Relaxed structures: Al2O3

Shear strain was applied to Al2O3 between [100] and [010]. The strain is the decrease of the right angle between them, in hundredths of a radian. Only the atoms relaxed in the strained cells.

Al2O3 (C2/m), relaxed in mBEEF (VASP):
{"group": "C2/m", "cell": {"a": 11.808, "b": 2.906, "c": 5.61, "beta": 104.06}, "sites": [["Al", "4i", 0.0899, 0, 0.2954], ["Al", "4i", 0.1579, 0.5, 0.8168], ["O", "4i", 0.0049, 0.5, 0.2424], ["O", "4i", 0.1594, 0, 0.6086], ["O", "4i", 0.1737, 0, 0.0684]]}

Al2O3 (C2/m), relaxed in WC (SIESTA):
{"group": "C2/m", "cell": {"a": 11.794, "b": 2.932, "c": 5.652, "beta": 104.01}, "sites": [["Al", "4i", 0.0914, 0, 0.2974], ["Al", "4i", 0.1582, 0.5, 0.8173], ["O", "4i", 0.0049, 0.5, 0.2445], ["O", "4i", 0.1643, 0, 0.6106], ["O", "4i", 0.1725, 0, 0.0632]]}

Al2O3 (C2/m), +1.12% shear strain between [100] and [010], relaxed in HSE06 (VASP):
{"group": "P-1", "cell": {"a": 2.91, "b": 5.616, "c": 6.061, "alpha": 103.66, "beta": 103.25, "gamma": 90.16}, "sites": [["Al", "2i", 0.0871, 0.2957, 0.1806], ["Al", "2i", 0.3432, 0.1827, 0.6841], ["O", "2i", 0.1575, 0.6091, 0.3207], ["O", "2i", 0.1749, 0.0673, 0.3471], ["O", "2i", 0.4952, 0.7574, 0.9903]]}

Al2O3 (C2/m), +1.12% shear strain between [100] and [010], relaxed in PBEsol (VASP):
{"group": "P-1", "cell": {"a": 2.921, "b": 5.637, "c": 6.066, "alpha": 103.65, "beta": 103.29, "gamma": 90.16}, "sites": [["Al", "2i", 0.0876, 0.2963, 0.1819], ["Al", "2i", 0.3431, 0.1825, 0.684], ["O", "2i", 0.159, 0.6099, 0.3235], ["O", "2i", 0.1747, 0.0657, 0.3465], ["O", "2i", 0.4952, 0.7568, 0.9901]]}

Al2O3 (C2/m), +1.12% shear strain between [100] and [010], relaxed in r2SCAN (VASP):
{"group": "P-1", "cell": {"a": 2.909, "b": 5.619, "c": 6.059, "alpha": 103.65, "beta": 103.25, "gamma": 90.16}, "sites": [["Al", "2i", 0.0873, 0.2957, 0.181], ["Al", "2i", 0.3432, 0.1827, 0.684], ["O", "2i", 0.1579, 0.609, 0.3214], ["O", "2i", 0.1748, 0.0668, 0.3469], ["O", "2i", 0.4952, 0.7572, 0.9903]]}

Al2O3 (C2/m), +1.12% shear strain between [100] and [010], relaxed in mBEEF (VASP):
{"group": "P-1", "cell": {"a": 2.906, "b": 5.611, "c": 6.063, "alpha": 103.65, "beta": 103.22, "gamma": 90.16}, "sites": [["Al", "2i", 0.0868, 0.2954, 0.1798], ["Al", "2i", 0.3435, 0.1832, 0.6843], ["O", "2i", 0.1565, 0.6086, 0.319], ["O", "2i", 0.1753, 0.0684, 0.3474], ["O", "2i", 0.495, 0.7576, 0.9901]]}

Al2O3 (C2/m), +1.12% shear strain between [100] and [010], relaxed in WC (SIESTA):
{"group": "P-1", "cell": {"a": 2.932, "b": 5.651, "c": 6.062, "alpha": 103.59, "beta": 103.35, "gamma": 90.16}, "sites": [["Al", "2i", 0.0878, 0.2974, 0.1829], ["Al", "2i", 0.3426, 0.1827, 0.6836], ["O", "2i", 0.1617, 0.6106, 0.3286], ["O", "2i", 0.1741, 0.0633, 0.3451], ["O", "2i", 0.4954, 0.7556, 0.9903]]}

Al2O3 (C2/m), +2.25% shear strain between [100] and [010], relaxed in HSE06 (VASP):
{"group": "P-1", "cell": {"a": 2.91, "b": 5.616, "c": 6.046, "alpha": 103.65, "beta": 102.63, "gamma": 90.31}, "sites": [["Al", "2i", 0.0839, 0.2956, 0.1806], ["Al", "2i", 0.3445, 0.1828, 0.6841], ["O", "2i", 0.1547, 0.6091, 0.3207], ["O", "2i", 0.1763, 0.0673, 0.3471], ["O", "2i", 0.4952, 0.7574, 0.9902]]}

Al2O3 (C2/m), +2.25% shear strain between [100] and [010], relaxed in PBEsol (VASP):
{"group": "P-1", "cell": {"a": 2.921, "b": 5.637, "c": 6.051, "alpha": 103.65, "beta": 102.68, "gamma": 90.31}, "sites": [["Al", "2i", 0.0842, 0.2963, 0.1819], ["Al", "2i", 0.3441, 0.1826, 0.684], ["O", "2i", 0.1562, 0.6098, 0.3235], ["O", "2i", 0.1761, 0.0657, 0.3465], ["O", "2i", 0.4954, 0.7568, 0.9901]]}

Al2O3 (C2/m), +2.25% shear strain between [100] and [010], relaxed in r2SCAN (VASP):
{"group": "P-1", "cell": {"a": 2.909, "b": 5.619, "c": 6.043, "alpha": 103.64, "beta": 102.64, "gamma": 90.31}, "sites": [["Al", "2i", 0.0842, 0.2957, 0.1811], ["Al", "2i", 0.3444, 0.1827, 0.684], ["O", "2i", 0.1551, 0.609, 0.3214], ["O", "2i", 0.1763, 0.0668, 0.3469], ["O", "2i", 0.4952, 0.7572, 0.9903]]}

Al2O3 (C2/m), +2.25% shear strain between [100] and [010], relaxed in mBEEF (VASP):
{"group": "P-1", "cell": {"a": 2.906, "b": 5.611, "c": 6.048, "alpha": 103.65, "beta": 102.61, "gamma": 90.31}, "sites": [["Al", "2i", 0.0839, 0.2954, 0.1798], ["Al", "2i", 0.345, 0.1832, 0.6843], ["O", "2i", 0.1534, 0.6086, 0.3189], ["O", "2i", 0.1768, 0.0685, 0.3475], ["O", "2i", 0.4949, 0.7575, 0.99]]}

Al2O3 (C2/m), +2.25% shear strain between [100] and [010], relaxed in WC (SIESTA):
{"group": "P-1", "cell": {"a": 2.932, "b": 5.651, "c": 6.046, "alpha": 103.58, "beta": 102.74, "gamma": 90.31}, "sites": [["Al", "2i", 0.0841, 0.2973, 0.183], ["Al", "2i", 0.3434, 0.1827, 0.6836], ["O", "2i", 0.1591, 0.6106, 0.3286], ["O", "2i", 0.1756, 0.0632, 0.3451], ["O", "2i", 0.4959, 0.7555, 0.9902]]}

Al2O3 (C2/m), +3.38% shear strain between [100] and [010], relaxed in HSE06 (VASP):
{"group": "P-1", "cell": {"a": 2.91, "b": 5.616, "c": 6.03, "alpha": 103.65, "beta": 102.02, "gamma": 90.47}, "sites": [["Al", "2i", 0.0808, 0.2956, 0.1807], ["Al", "2i", 0.3458, 0.1829, 0.6841], ["O", "2i", 0.1518, 0.6091, 0.3208], ["O", "2i", 0.1778, 0.0673, 0.3471], ["O", "2i", 0.4952, 0.7573, 0.9902]]}

Al2O3 (C2/m), +3.38% shear strain between [100] and [010], relaxed in PBEsol (VASP):
{"group": "P-1", "cell": {"a": 2.921, "b": 5.637, "c": 6.035, "alpha": 103.65, "beta": 102.06, "gamma": 90.47}, "sites": [["Al", "2i", 0.0809, 0.2962, 0.1821], ["Al", "2i", 0.3453, 0.1827, 0.684], ["O", "2i", 0.1535, 0.6098, 0.3236], ["O", "2i", 0.1775, 0.0657, 0.3465], ["O", "2i", 0.4954, 0.7567, 0.9901]]}

Al2O3 (C2/m), +3.38% shear strain between [100] and [010], relaxed in r2SCAN (VASP):
{"group": "P-1", "cell": {"a": 2.909, "b": 5.619, "c": 6.027, "alpha": 103.64, "beta": 102.02, "gamma": 90.47}, "sites": [["Al", "2i", 0.0811, 0.2956, 0.1812], ["Al", "2i", 0.3456, 0.1828, 0.684], ["O", "2i", 0.1522, 0.609, 0.3214], ["O", "2i", 0.1777, 0.0669, 0.3469], ["O", "2i", 0.4951, 0.7572, 0.9903]]}

Al2O3 (C2/m), +3.38% shear strain between [100] and [010], relaxed in mBEEF (VASP):
{"group": "P-1", "cell": {"a": 2.907, "b": 5.611, "c": 6.032, "alpha": 103.65, "beta": 102.0, "gamma": 90.47}, "sites": [["Al", "2i", 0.0809, 0.2953, 0.1799], ["Al", "2i", 0.3465, 0.1833, 0.6843], ["O", "2i", 0.1504, 0.6086, 0.319], ["O", "2i", 0.1784, 0.0685, 0.3475], ["O", "2i", 0.4947, 0.7575, 0.99]]}

Al2O3 (C2/m), +3.38% shear strain between [100] and [010], relaxed in WC (SIESTA):
{"group": "P-1", "cell": {"a": 2.932, "b": 5.651, "c": 6.03, "alpha": 103.58, "beta": 102.13, "gamma": 90.47}, "sites": [["Al", "2i", 0.0804, 0.2973, 0.1831], ["Al", "2i", 0.3442, 0.1828, 0.6836], ["O", "2i", 0.1565, 0.6105, 0.3287], ["O", "2i", 0.1771, 0.0633, 0.3451], ["O", "2i", 0.4962, 0.7554, 0.9902]]}
